Hexagonal Eu2Cu2BiSb from first principles

This crystal was modelled from EuCuBi (P63/mmc) by making a 1 + 1 superlattice of Bi and Sb (0001) planes.

How was it computed?
The geometry is from PBEsol (VASP, 500 eV cutoff) under symmetry constraints. Single-point runs followed with the hybrid HSE06 (VASP). Values from the machine-learned potential MACE-MPA-0 follow a separate relaxation.

Computing times, on virtual CPUs of a shared Intel Xeon server
Method | k-points | One run
PBEsol (VASP) | 10×10×5 | 6.6 min on 16 CPUs
rMS-RPBEl (VASP) | 10×10×5 | 52 min on 6 CPUs
HSE06 (VASP) | 8×8×4 | 39 min on 16 CPUs
MACE-MPA-0 | n/a | under 1 s on 1 CPU
One run is the wall time to compute the 6-atom cell from scratch, at fixed geometry with those k-points, plus any analysis of its bands, orbitals and charges, which differs between methods. HSE06 (VASP) takes its exact exchange from every second k-point along each axis.

PBEsol: Without U the 4f levels lie too near the Fermi level. HSE06: An open 4f shell can settle in one of several states. HSE06 tends to make a metal's bands too wide and its moments too large, so a GGA is often nearer to measurement. The density of states is a broadened average over interpolated bands, and can be 20% or more from the value at the Fermi level itself. The spins were started parallel, and another order may lie lower.

Where are the atoms?
The crystal is hexagonal (P-6m2). Its primitive cell in JSON:
{"lattice_angstrom": [[4.5013, 0.0, 0.0], [-2.2507, 3.8983, 0.0], [0.0, 0.0, 8.1344]], "species": ["Cu", "Cu", "Eu", "Eu", "Sb", "Bi"], "fractional": [[0.3333, 0.6667, 0.25], [0.6667, 0.3333, 0.75], [0.0, 0.0, 0.9955], [0.0, 0.0, 0.5045], [0.3333, 0.6667, 0.75], [0.6667, 0.3333, 0.25]]}

What does the calculation predict?
Property | Method and value
Formation energy (eV/atom) | PBEsol gives −0.645, MACE-MPA-0 gives −0.625
Spin moment per atom (μB) | PBEsol gives 2.33, HSE06 gives 2.34
Volume per atom (Å³) | PBEsol gives 23.79, MACE-MPA-0 gives 25.66
Bulk modulus (GPa) | MACE-MPA-0 gives 51
Density of states within 0.4 eV of E_F (states/eV per atom) | PBEsol gives 2.28, HSE06 gives 0.08

It has no band gap in PBEsol, and the states at the Fermi level are mainly Eu f. It has none in HSE06 either.

What is known of its stability?
At 0 K, MACE-MPA-0 finds no imaginary vibration in a supercell of 48 atoms.